Relaxed structures: MgAl2O4

Biaxial strain was applied to MgAl2O4 in the (110) plane. Positive strain is tensile. The atoms and the rest of the lattice relaxed, so that the only stress is the imposed one.

MgAl2O4 (Fd-3m), -1% biaxial strain in the (110) plane, relaxed in r2SCAN (VASP):
{"group": "Imma", "cell": {"a": 5.655, "b": 5.748, "c": 7.997}, "sites": [["Al", "4a", 0, 0, 0], ["Al", "4d", 0.25, 0.25, 0.75], ["Mg", "4e", 0, 0.25, 0.3729], ["O", "8h", 0, 0.028, 0.763], ["O", "8i", 0.223, 0.25, 0.9876]]}

MgAl2O4 (Fd-3m), -2% biaxial strain in the (110) plane, relaxed in r2SCAN (VASP):
{"group": "Imma", "cell": {"a": 5.598, "b": 5.788, "c": 7.916}, "sites": [["Al", "4a", 0, 0, 0], ["Al", "4d", 0.25, 0.25, 0.75], ["Mg", "4e", 0, 0.25, 0.3705], ["O", "8h", 0, 0.029, 0.7623], ["O", "8i", 0.2231, 0.25, 0.9888]]}

MgAl2O4 (Fd-3m), -2% biaxial strain in the (110) plane, relaxed in PBEsol (VASP):
{"group": "Imma", "cell": {"a": 5.617, "b": 5.81, "c": 7.943}, "sites": [["Al", "4a", 0, 0, 0], ["Al", "4d", 0.25, 0.25, 0.75], ["Mg", "4e", 0, 0.25, 0.3705], ["O", "8h", 0, 0.029, 0.7622], ["O", "8i", 0.2231, 0.25, 0.9889]]}

MgAl2O4 (Fd-3m), -3% biaxial strain in the (110) plane, relaxed in r2SCAN (VASP):
{"group": "Imma", "cell": {"a": 5.541, "b": 5.831, "c": 7.836}, "sites": [["Al", "4a", 0, 0, 0], ["Al", "4d", 0.25, 0.25, 0.75], ["Mg", "4e", 0, 0.25, 0.3677], ["O", "8h", 0, 0.0302, 0.7616], ["O", "8i", 0.2231, 0.25, 0.9903]]}

MgAl2O4 (Fd-3m), -3% biaxial strain in the (110) plane, relaxed in PBEsol (VASP):
{"group": "Imma", "cell": {"a": 5.56, "b": 5.854, "c": 7.862}, "sites": [["Al", "4a", 0, 0, 0], ["Al", "4d", 0.25, 0.25, 0.75], ["Mg", "4e", 0, 0.25, 0.3676], ["O", "8h", 0, 0.0301, 0.7614], ["O", "8i", 0.2231, 0.25, 0.9904]]}

MgAl2O4 (Fd-3m), -3% biaxial strain in the (110) plane, other dimensions held, relaxed in r2SCAN (VASP):
{"group": "Imma", "cell": {"a": 5.541, "b": 5.712, "c": 7.836}, "sites": [["Al", "4a", 0, 0, 0], ["Al", "4d", 0.25, 0.25, 0.75], ["Mg", "4e", 0, 0.25, 0.3707], ["O", "8h", 0, 0.0282, 0.7619], ["O", "8i", 0.2237, 0.25, 0.9891]]}

MgAl2O4 (Fd-3m), -3% biaxial strain in the (110) plane, other dimensions held, relaxed in PBEsol (VASP):
{"group": "Imma", "cell": {"a": 5.56, "b": 5.731, "c": 7.862}, "sites": [["Al", "4a", 0, 0, 0], ["Al", "4d", 0.25, 0.25, 0.75], ["Mg", "4e", 0, 0.25, 0.3707], ["O", "8h", 0, 0.0281, 0.7617], ["O", "8i", 0.2237, 0.25, 0.9892]]}
